Mg2AuInS4 (I-42m)

The starting structure is a calculated one from the Alexandria database (agm004873012).

We optimised the atoms and lattice with plane-wave HSE06 in VASP, keeping the symmetry. For comparison we relaxed it with r2SCAN (VASP) and the machine-learned potential PET-MAD-S 1.6.

Computing times, on virtual CPUs of a shared Intel Xeon server
Method | k-points | One run
HSE06 (VASP) | 3×3×3 | not given
r2SCAN (VASP) | 6×6×6 | not given
r2SCAN+D3(BJ) (VASP) | 6×6×6 | not given
TASK (GPAW) | 6×6×6 | 5.6 min on 4 CPUs
PBE0-1/3 (VASP) | 3×3×3 | not given
PET-MAD-S 1.6 | n/a | under 1 s on 1 CPU
One run is the wall time to compute the 8-atom cell from scratch, at fixed geometry with those k-points, plus any analysis of its bands, orbitals and charges, which differs between methods. Semilocal runs correct the energies, forces and stresses of HSE06 (VASP) for a coarse k-mesh, and a single run's time leaves them out.

A machine-learned potential finds that this structure, once disturbed, distorts and gains at least 13 meV per atom. The formation energy's elemental references include the S8 molecule. The HSE06 k-mesh is coarse, which can put its gap about 0.05 eV off.

Property | Method and value
Band gap (eV) | HSE06 gives 2.20, r2SCAN gives 1.57
Formation energy (eV/atom) | HSE06 gives −0.959, r2SCAN gives −1.025, PET-MAD-S 1.6 gives −1.033
Volume per atom (Å³) | HSE06 gives 23.34, r2SCAN gives 23.28, PET-MAD-S 1.6 gives 23.43
Harmonic-mean electron mass (m_e) | HSE06 gives 0.208, r2SCAN gives 0.203
Harmonic-mean hole mass (m_e) | HSE06 gives 0.57

In HSE06 the gap is direct; the valence edge is mainly S p and Au d. PBE0-1/3 typically makes a semiconductor's gap 1.1 eV too wide. The hybrid PBE0-1/3 in the program VASP disagrees on the band gap, giving 3.43 eV.

At 0 K, PET-MAD-S 1.6 finds it unstable, with imaginary vibration at the zone centre (down to 42i cm⁻¹).

data_Mg2AuInS4
_symmetry_space_group_name_H-M 'I-42m'
_symmetry_Int_Tables_number 121
_cell_length_a 5.767
_cell_length_b 5.767
_cell_length_c 11.227
_cell_angle_alpha 90
_cell_angle_beta 90
_cell_angle_gamma 90
loop_
_atom_site_label
_atom_site_fract_x
_atom_site_fract_y
_atom_site_fract_z
Mg1 0 0.5 0.25
S1 0.2552 0.2552 0.1291
In1 0 0 0.5
Au1 0 0 0

Mg has 4 S at 2.45 Å; In has 4 S at 2.47 Å; Au has 4 S at 2.54 Å.